Relaxed structures: GaAlN2

Biaxial strain was applied to GaAlN2 in the (001) plane. Positive strain is tensile. Indices refer to the conventional cell of the ordered crystal (Pmn21). On the hexagonal axes of the simpler crystal in which Al and Ga aren't told apart, (001) is of the type {0001}. The atoms and the rest of the lattice relaxed, so that the only stress is the imposed one.

GaAlN2 (Pmn21), -1.5% biaxial strain in the (001) plane, relaxed in r2SCAN (VASP):
{"group": "Pmn2_1", "cell": {"a": 3.098, "b": 5.368, "c": 5.128}, "sites": [["Al", "2a", 0, 0.0811, 0.9992], ["Ga", "2a", 0, 0.4136, 0.501], ["N", "2a", 0, 0.0743, 0.3695], ["N", "2a", 0, 0.4089, 0.8803]]}

GaAlN2 (Pmn21), -1.5% biaxial strain in the (001) plane, relaxed in PBEsol (Quantum ESPRESSO):
{"group": "Pmn2_1", "cell": {"a": 3.101, "b": 5.369, "c": 5.135}, "sites": [["Al", "2a", 0, 0.081, 0.9995], ["Ga", "2a", 0, 0.4142, 0.5011], ["N", "2a", 0, 0.0755, 0.37], ["N", "2a", 0, 0.4097, 0.8795]]}

GaAlN2 (Pmn21), -3% biaxial strain in the (001) plane, relaxed in r2SCAN (VASP):
{"group": "Pmn2_1", "cell": {"a": 3.051, "b": 5.286, "c": 5.165}, "sites": [["Al", "2a", 0, 0.0807, 0.0007], ["Ga", "2a", 0, 0.4138, 0.5034], ["N", "2a", 0, 0.0747, 0.3674], ["N", "2a", 0, 0.4088, 0.8784]]}

GaAlN2 (Pmn21), -3% biaxial strain in the (001) plane, relaxed in PBEsol (Quantum ESPRESSO):
{"group": "Pmn2_1", "cell": {"a": 3.054, "b": 5.287, "c": 5.175}, "sites": [["Al", "2a", 0, 0.0808, 0.0012], ["Ga", "2a", 0, 0.4141, 0.5036], ["N", "2a", 0, 0.0756, 0.3677], ["N", "2a", 0, 0.4097, 0.8775]]}

GaAlN2 (Pmn21), -4.5% biaxial strain in the (001) plane, relaxed in r2SCAN (VASP):
{"group": "Pmn2_1", "cell": {"a": 3.004, "b": 5.204, "c": 5.202}, "sites": [["Al", "2a", 0, 0.0803, 0.0022], ["Ga", "2a", 0, 0.4139, 0.5063], ["N", "2a", 0, 0.075, 0.365], ["N", "2a", 0, 0.4088, 0.8766]]}

GaAlN2 (Pmn21), -4.5% biaxial strain in the (001) plane, relaxed in PBEsol (Quantum ESPRESSO):
{"group": "Pmn2_1", "cell": {"a": 3.006, "b": 5.205, "c": 5.214}, "sites": [["Al", "2a", 0, 0.0805, 0.0028], ["Ga", "2a", 0, 0.414, 0.5063], ["N", "2a", 0, 0.0758, 0.3653], ["N", "2a", 0, 0.4097, 0.8755]]}

GaAlN2 (Pmn21), -4.5% biaxial strain in the (001) plane, other dimensions held, relaxed in r2SCAN (VASP):
{"group": "Pmn2_1", "cell": {"a": 3.004, "b": 5.204, "c": 5.09}, "sites": [["Al", "2a", 0, 0.0802, 0.0011], ["Ga", "2a", 0, 0.4137, 0.5041], ["N", "2a", 0, 0.0747, 0.3666], ["N", "2a", 0, 0.4085, 0.8782]]}

GaAlN2 (Pmn21), -4.5% biaxial strain in the (001) plane, other dimensions held, relaxed in PBEsol (Quantum ESPRESSO):
{"group": "Pmn2_1", "cell": {"a": 3.006, "b": 5.205, "c": 5.095}, "sites": [["Al", "2a", 0, 0.0806, 0.0014], ["Ga", "2a", 0, 0.4137, 0.5043], ["N", "2a", 0, 0.0754, 0.3669], ["N", "2a", 0, 0.4097, 0.8774]]}
